Relaxed structures: W2Mo2S5Se3

Sheets with different numbers of (100) layers were taken from layered W2Mo2S5Se3, stacked as in the bulk. Indices refer to the conventional cell of the ordered crystal (Cm). Each sheet stands free in vacuum, and its atoms and in-plane lattice relaxed.

W2Mo2S5Se3 (Cm), relaxed in r2SCAN+D3(BJ) (VASP):
{"group": "Cm", "cell": {"a": 12.763, "b": 3.222, "c": 11.139, "beta": 97.63}, "sites": [["Mo", "2a", 0.0003, 0.5, 0.2473], ["Mo", "2a", 0.498, 0, 0.7499], ["S", "2a", 0.1173, 0, 0.6844], ["S", "2a", 0.1225, 0, 0.1851], ["S", "2a", 0.3773, 0.5, 0.1479], ["S", "2a", 0.3792, 0, 0.3955], ["S", "2a", 0.3799, 0, 0.9014], ["Se", "2a", 0.1335, 0.5, 0.4366], ["Se", "2a", 0.1347, 0.5, 0.937], ["Se", "2a", 0.3626, 0.5, 0.6464], ["W", "2a", 0.0004, 0, 0.0028], ["W", "2a", 0.4982, 0.5, 0.4997]]}

A sheet of W2Mo2S5Se3 (Cm), 1 layer, relaxed in r2SCAN+D3(BJ) (VASP):
12
Lattice="11.1392 0 0 0 3.2221 0 0 0 16.4723" pbc="T T F"
Se 3.715 0 6.5
S 9.281 0 6.71
S 0.888 1.611 6.728
S 6.532 1.611 6.722
W 5.572 0 8.226
Mo 2.784 1.611 8.215
W 11.11 0 8.259
Mo 8.38 1.611 8.266
S 3.715 0 9.729
S 9.287 0 9.808
Se 6.489 1.611 9.949
Se 0.938 1.611 9.955

A sheet of W2Mo2S5Se3 (Cm), 2 layers, relaxed in r2SCAN+D3(BJ) (VASP):
24
Lattice="11.1369 0 0 0 3.2218 0 0 0 22.6457" pbc="T T F"
Se 3.72 0 6.404
S 9.287 0 6.612
S 0.894 1.611 6.631
S 6.537 1.611 6.626
W 5.577 0 8.131
Mo 2.789 1.611 8.119
W 11.113 0 8.163
Mo 8.388 1.611 8.167
S 3.717 0 9.632
S 9.292 0 9.713
Se 6.502 1.611 9.847
Se 0.943 1.611 9.858
Se 4.556 1.611 12.781
S 1.746 0 13.002
S 7.379 0 12.991
S 10.131 1.611 12.971
Mo 3.635 0 14.497
Mo 9.231 0 14.529
W 0.821 1.611 14.527
W 6.42 1.611 14.496
S 4.569 1.611 16.008
S 10.133 1.611 16.071
Se 1.783 0 16.227
Se 7.343 0 16.215
